Relaxed structures: Ga4AlAs5

In Ga4AlAs5, one As atom in 15 (site 1 of 3) was replaced by Ge or Te. All runs used one cell of 30 atoms, in which the atoms and the lattice relaxed.

Ge substituting for As (site 1 of 3) in Ga4AlAs5 (I-4m2), 1 in 15, relaxed in r2SCAN:
30
Lattice="4.0126 4.0045 0 8.0178 -3.9971 0 -2.0063 -2.0023 -14.2325" pbc="T T T"
Al 4.01 0.002 -14.225
As -0.002 -2.005 -12.792
As 4.01 -1.995 -12.792
Ge 8.019 -1.996 -12.815
Ga 2.004 -2 -11.38
Ga 6.057 -2.005 -11.406
Ga 9.981 -1.987 -11.406
As 2.014 0.007 -9.952
As 6.007 -0.002 -9.952
As 6.013 -3.998 -9.947
Ga 0.002 0.002 -8.543
Ga 4.01 0.002 -8.531
Ga 8.018 0.003 -8.543
As 4.011 -2.001 -7.11
As 8.019 -1.996 -7.114
As 4.01 2.006 -7.11
Ga 2.004 -2 -5.694
Ga 6.018 -2 -5.695
Ga 10.02 -1.992 -5.695
As 2.001 0.003 -4.275
As 6.019 0.002 -4.275
As 10.025 0.006 -4.274
Ga 4.01 0.002 -2.86
Ga -0.005 -0.004 -2.848
Ga 8.025 0.009 -2.848
As 4.006 -1.989 -1.426
As 8.019 -1.996 -1.437
As 4.014 1.994 -1.426
Al 6.018 -2 0.001
Al 10.02 -1.992 0.001

Ge substituting for As (site 1 of 3) in Ga4AlAs5 (I-4m2), 1 in 15, relaxed in PBEsol:
30
Lattice="4.0043 4.0021 0 8.0096 -4.0031 0 -2.0021 -2.0011 -14.1939" pbc="T T T"
Al 4.009 -4.002 -14.185
Al 8.006 -4.004 -14.185
Al 4.005 0 -14.184
As -0.001 -2.008 -12.755
As 4.006 -1.995 -12.755
Ge 8.009 -2.002 -12.784
Ga 6.049 -2.009 -11.376
Ga 9.97 -1.995 -11.376
Ga 2.002 -2.001 -11.347
As 6.007 -4.003 -9.926
As 2.011 0.007 -9.928
As 5.998 -0.008 -9.928
Ga 0.002 0.002 -8.522
Ga 4.005 0 -8.508
Ga 8.008 -0.002 -8.522
As 4.007 -2.005 -7.093
As 8.009 -2.002 -7.098
As 4.002 2.004 -7.093
Ga 2.002 -2.001 -5.678
Ga 6.012 -2.004 -5.679
Ga 10.007 -1.999 -5.679
As 1.997 0.002 -4.263
As 6.012 -0.003 -4.263
As 10.012 -0.001 -4.263
Ga 4.005 0 -2.852
Ga -0.006 -0.005 -2.837
Ga 8.015 0.004 -2.837
As 4.004 -1.991 -1.425
As 8.009 -2.002 -1.433
As 4.005 1.99 -1.425

Te substituting for As (site 1 of 3) in Ga4AlAs5 (I-4m2), 1 in 15, relaxed in r2SCAN:
30
Lattice="4.039 4.0523 0 8.0625 -4.0367 0 -2.0195 -2.0262 -14.2958" pbc="T T T"
As 0.025 -2.045 -12.885
As 4.003 -1.997 -12.885
Te 8.065 -2.013 -12.859
Ga 2.014 -2.021 -11.426
Ga 5.851 -2.008 -11.278
Ga 2.216 2.018 -11.278
As 2.022 -0.031 -9.97
As 6.045 0.041 -9.97
As 6.046 -4.039 -9.939
Ga 0.012 0.009 -8.531
Ga 4.034 0.005 -8.535
Ga 8.056 0.001 -8.531
As 4.033 -2.021 -7.134
As 8.065 -2.013 -7.127
As 4.034 2.031 -7.134
Ga 2.014 -2.021 -5.717
Ga 6.047 -2.016 -5.716
Ga 2.021 2.026 -5.716
As 2.012 0.004 -4.31
As 6.055 0.006 -4.31
As 10.085 0.013 -4.314
Ga -0.008 -0.01 -2.902
Ga 4.034 0.005 -2.904
Ga 8.076 0.021 -2.902
As 4.01 -2.012 -1.468
As 8.065 -2.013 -1.489
As 4.058 2.022 -1.468
Al 6.044 -1.864 -0.136
Al 2.024 1.875 -0.136
Al 6.053 2.031 -0.024

Te substituting for As (site 1 of 3) in Ga4AlAs5 (I-4m2), 1 in 15, relaxed in PBEsol:
30
Lattice="4.0392 4.0417 0 8.0676 -4.031 0 -2.0196 -2.0209 -14.2669" pbc="T T T"
As 0.025 -2.039 -12.85
As 4.007 -1.996 -12.85
Te 8.069 -2.012 -12.832
Ga 2.016 -2.017 -11.403
Ga 5.866 -2.006 -11.261
Ga 2.205 2.013 -11.261
As 6.05 -4.033 -9.915
As 2.025 -0.033 -9.947
As 6.046 0.04 -9.947
Ga 0.013 0.01 -8.514
Ga 4.036 0.004 -8.517
Ga 8.058 -0.003 -8.514
As 4.036 -2.018 -7.118
As 8.069 -2.012 -7.11
As 4.035 2.026 -7.118
Ga 2.016 -2.017 -5.707
Ga 6.05 -2.014 -5.706
Ga 2.021 2.021 -5.706
As 2.014 0.003 -4.299
As 6.057 0.004 -4.299
As 10.089 0.009 -4.305
Ga -0.008 -0.011 -2.9
Ga 4.036 0.004 -2.899
Ga 8.079 0.018 -2.9
As 4.008 -2.009 -1.468
As 8.069 -2.012 -1.492
As 4.063 2.017 -1.468
Al 6.046 -1.864 -0.137
Al 2.025 1.871 -0.137
Al 6.055 2.024 -0.02
